Crystal record: FeNiRh4S8 (F-43m)

This crystal was derived from FeRh2S4 (Fd-3m) by replacing 50% of the Fe by Ni in an ordered pattern.

Method
We optimised the atoms and lattice with plane-wave r2SCAN in VASP, keeping the symmetry. For comparison we relaxed it with PBEsol (VASP) and the machine-learned potential MACE-MPA-0.

Computing times, on virtual CPUs of a shared Intel Xeon server
Method | k-points | One run
r2SCAN (VASP) | 6×6×6 | not given
PBEsol (VASP) | 6×6×6 | not given
OFR2 (VASP) | 6×6×6 | not given
MS2 (GPAW) | 6×6×6 | 4.8 min on 6 CPUs
HSE06 (VASP) | 6×6×6 | not given
HSE03 (VASP) | 6×6×6 | not given
MACE-MPA-0 | n/a | under 1 s on 1 CPU
PBEsol+DMFT (w2dynamics) | 6×6×6 | not given
One run is the wall time to compute the 14-atom cell from scratch, at fixed geometry with those k-points, plus any analysis of its bands, orbitals and charges, which differs between methods. HSE06 (VASP) takes its exact exchange from every second k-point along each axis. HSE03 (VASP) takes its exact exchange from every second k-point along each axis. DMFT's k-points and times are for primitive cells, which can have fewer atoms, and one run covers its bands and all the iterations of its loop.

The properties listed below are for a state with no moment on Fe or Ni. The formation energy's elemental references include the S8 molecule. Optical values are for the mean permittivity over polarisations, from direct transitions, broadened by 0.1 eV or more, and lack excitons, local fields and phonons. They have a k-mesh of their own, which can leave them a few per cent off. The onset of absorption is not the band gap. In tests on known crystals, it was typically 23% too low in PBEsol and 8% too low in r2SCAN.

Structure
data_FeNiRh4S8
_symmetry_space_group_name_H-M 'F-43m'
_symmetry_Int_Tables_number 216
_cell_length_a 9.636
_cell_length_b 9.636
_cell_length_c 9.636
_cell_angle_alpha 90
_cell_angle_beta 90
_cell_angle_gamma 90
loop_
_atom_site_label
_atom_site_fract_x
_atom_site_fract_y
_atom_site_fract_z
S1 0.1197 0.1197 0.1197
S2 0.1266 0.1266 0.6266
Ni1 0.25 0.25 0.25
Fe1 0 0 0.5
Rh1 0.1254 0.1254 0.8746

Stability
At 0 K, MACE-MPA-0 finds no imaginary vibration at the zone centre. Its r2SCAN energy of mixing from FeRh2S4 and NiRh2S4 in the Fd-3m structure is −8 meV/atom.

Properties
Property | Method and value
Band gap (eV) | r2SCAN gives 0.00, PBEsol gives 0.16
Formation energy (eV/atom) | r2SCAN gives −0.547, PBEsol gives −0.554, MACE-MPA-0 gives −0.445
Volume per atom (Å³) | r2SCAN gives 15.98, PBEsol gives 15.45, MACE-MPA-0 gives 16.34
Onset of strong absorption (10 per μm), in eV | PBEsol gives 0.29

It has no band gap in r2SCAN, and the states at the Fermi level are mainly Fe d, Rh d and S p. LDA in the program GPAW has no result, as it didn't converge within the allowed steps. Dynamical mean-field theory (PBEsol+DMFT in w2dynamics; U = 6.6 eV and J = 0.82 eV on Fe d; U = 8.5 eV and J = 0.93 eV on Ni d; U = 4.5 eV and J = 0.67 eV on Rh d; a static U of 3 eV on S p) describes the paramagnet at 600 K. Such results depend on U and J, and some true Mott insulators stay metals. The paramagnet is a metal whose quasiparticles are damped, so its mass enhancement is rough. It has a mass enhancement of 1.7 and unscreened d moments of up to 1.3 μB.